Crystal record: OsAgS3 (R3c)

The starting structure is that of LiOsO3 (R3c), with Li replaced by Ag and O replaced by S.

The geometry is from PBE (VASP, 450 eV cutoff) under symmetry constraints. Values from WC (ABINIT) follow a separate relaxation.

Computing times, on virtual CPUs of a shared server
Method | k-points | One run
PBE (VASP) | 6×6×6 | not given
WC (ABINIT) | 6×6×6 | 2.3 min on 4 CPUs
r2SCAN (Quantum ESPRESSO) | 6×6×6 | not given
One run is the wall time to compute the 10-atom cell from scratch, at fixed geometry with those k-points, plus any analysis of its bands, orbitals and charges, which differs between methods.

The density of states is a broadened average over interpolated bands, and can be 20% or more from the value at the Fermi level itself. The formation energy's elemental references include the S8 molecule.

Method | Formation energy (eV/atom) | Volume per atom (Å³) | Density of states at E_F (states/eV per atom)
PBE | 0.064 | 18.21 | 0.70
WC | −0.025 | 17.50 | 0.67

It has no band gap in PBE, and the states at the Fermi level are mainly Os d and S p. The machine-learned potential SevenNet-l3i5 has no result, as it relaxes the crystal to another structure.

In PBE it is unstable against its elements.

The crystal is trigonal (R3c). Its primitive cell in extended XYZ format, in Å:
10
Lattice="-3.1465 -1.8166 -5.3086 0 3.6333 -5.3086 3.1465 -1.8166 -5.3086" pbc="T T T"
S 1.208 -1.639 -6.777
S -2.024 -0.227 -6.777
S 0.816 1.866 -6.777
S 1.938 0.177 -9.431
S -0.816 -1.767 -9.431
S -1.122 1.59 -9.431
Ag 0 0 -11.167
Ag 0 0 -3.204
Os 0 0 -7.875
Os 0 0 -15.838